Magnetic moments of Y16Ni4Zn3Al (R3m)

The starting structure is that of Mg3Y16Ni4Al (R3m), with Mg replaced by Zn.

Method
VASP relaxed the atoms and the lattice in PBE, with PBE PAW potentials (Al, Ni_pv, Zn, Y_sv), a 520 eV cutoff, Gaussian smearing of 0.1 eV and 4×4×4 k-points along the computed cell's own vectors. The spins are collinear and spin–orbit coupling is left out, so no moment has an orbital part. An atom's moment is the part within a sphere round it, so the atoms' moments needn't add up to the cell's.

Computing times, on virtual CPUs of a shared Intel Xeon server
Method | k-points | Work | Runs | Total CPU time
PBE (VASP) | 4×4×4 | 1 cell of 24 atoms, relaxed | 5 | 12 h
A total includes any relaxation, mostly from another method's geometry, and further runs for band edges, spin states, other properties or references, whose cells and meshes can differ.

The PBE formation energy is against the pure elements, each relaxed by the same method, and has no fitted corrections. In a test on known compounds, such values lay typically 0.05 eV per atom from measured enthalpies, and over 0.18 in one case of ten. It doesn't show whether the crystal is stable against other compounds.

Results
Net spin moment of the 24-atom cell: PBE gives 0.00 μB
Formation energy: PBE gives −0.298 eV/atom
Volume: PBE gives 24.82 Å³ per atom

In PBE the state given has no atom with a moment of 0.1 μB or more, and no gap or one of under 0.1 eV. Its spins started with sizes of 1.5 μB on Ni. The crystal was first relaxed from a start with parallel spins, and two other patterns of signs were then tried at that geometry. Both ended with much the same moments as the first. An order that wasn't tried may lie lower. The relaxation kept the symmetry of the atoms and their starting spins. Any distortions of under 0.02 Å were then averaged out.

Structure
The crystal is trigonal, R3m (No. 160, hexagonal axes), with a = 9.454 Å, c = 23.092 Å. These and the sites are of the conventional cell, and the computed one has 24 atoms.

Element | Site | Position | Spin moment in PBE (μB)
Al | 3a | 0, 0, 0.4243 | 0.00
Ni | 3a | 0, 0, 0.8570 | 0.00
Ni | 9b | 0.3816, 0.1908, 0.0478 | 0.00
Zn | 9b | 0.2093, 0.1047, 0.5261 | 0.00
Y | 9b | 0.1241, 0.2483, 0.3112 | 0.00
Y | 9b | 0.2480, 0.1240, 0.1877 | 0.00
Y | 9b | 0.5397, 0.0793, 0.2699 | 0.00
Y | 9b | 0.1281, 0.2563, 0.0637 | 0.00
Y | 3a | 0, 0, 0.6473 | 0.00
Y | 9b | 0.5305, 0.0610, 0.1173 | 0.00